Relaxed structures: MgGePAs

In MgGePAs, every Ge atom was replaced by Si, Sn or Pb. Each began in the structure of MgGePAs, and the atoms and the lattice relaxed within its symmetry.

MgSiPAs (R3m), unstable to distortion according to a learned potential, relaxed in PBEsol (VASP):
{"group": "R3m", "cell": {"a": 3.892, "c": 20.288}, "sites": [["As", "3a", 0, 0, 0.6155], ["Mg", "3a", 0, 0, 0.0013], ["P", "3a", 0, 0, 0.1286], ["Si", "3a", 0, 0, 0.5046]]}

MgPbPAs (R3m), held on the lattice of MgGePAs, relaxed in PBEsol (VASP):
{"group": "R3m", "cell": {"a": 4.015, "c": 20.317}, "sites": [["As", "3a", 0, 0, 0.3687], ["Mg", "3a", 0, 0, 0.0043], ["P", "3a", 0, 0, 0.8832], ["Pb", "3a", 0, 0, 0.4938]]}
